Computed properties of Pd2P4S5O7 (P1)

Pd2P4S5O7 was modelled from PdP2O6 (Pmna) by replacing 41.7% of the O by S in an ordered pattern.

Method
r2SCAN: meta-GGA DFT, gave the structure
HSE06: hybrid DFT, relaxed for itself
PBEsol: plane-wave DFT, relaxed for itself

Computing times, on virtual CPUs of a shared AMD EPYC server
Method | k-points | One run
r2SCAN | 2×5×5 | 2.6 min on 1 CPU
PBEsol | 2×5×5 | 74 s on 1 CPU
r2SCAN (second run) | 2×5×5 | 83 s on 1 CPU
r2SCANh | 2×4×4 | 3.1 min on 2 CPUs
HSE06 | 2×4×4 | 3.9 min on 2 CPUs
One run is the wall time to compute the 18-atom cell from scratch, at fixed geometry with those k-points, plus any analysis of its bands, orbitals and charges, which differs between methods. Semilocal runs correct the energies, forces and stresses of r2SCANh and HSE06 for a coarse k-mesh, and a single run's time leaves them out.

An atom moved by 0.9 Å as the cell relaxed, so its bonds may not be those that it was built with. The formation energy's elemental references include orthorhombic P and the S8 molecule. The HSE06 k-mesh is coarse, which can put its gap about 0.05 eV off.

Structure
The crystal is triclinic (P1). Its primitive cell in extended XYZ format, in Å:
18
Lattice="13.1197 0.1094 -0.2026 0.0373 5.1396 0.0423 -0.0716 0.0414 4.4248" pbc="T T T"
O 3.13 2.069 0.51
O 9.816 3.317 3.753
O 3.139 3.364 2.693
O 10.001 2.015 1.557
O 1.533 3.896 0.071
O 11.548 1.615 4.109
O 8.22 3.713 1.844
S 1.114 1.371 2.849
S 11.873 4.139 1.341
S 5.329 3.867 0.674
S 7.989 1.163 3.544
S 4.828 1.117 2.759
P 2.116 2.786 3.814
P 10.913 2.671 0.407
P 4.137 2.622 1.65
P 8.925 2.635 2.589
Pd 13.023 0.25 4.189
Pd 6.658 5.08 2.14

Properties
Method | Band gap (eV) | Formation energy (eV/atom) | Volume per atom (Å³) | Mean static permittivity
r2SCAN | 1.58 | −1.206 | 16.57 | 7.0
HSE06 | 2.57 | −1.185 | 17.05 | n/a
PBEsol | 1.34 | −1.127 | 16.22 | 7.7

In r2SCAN the gap is indirect; the valence edge is mainly S p and Pd d.

Stability
At 0 K, r2SCAN finds no imaginary vibration at the zone centre.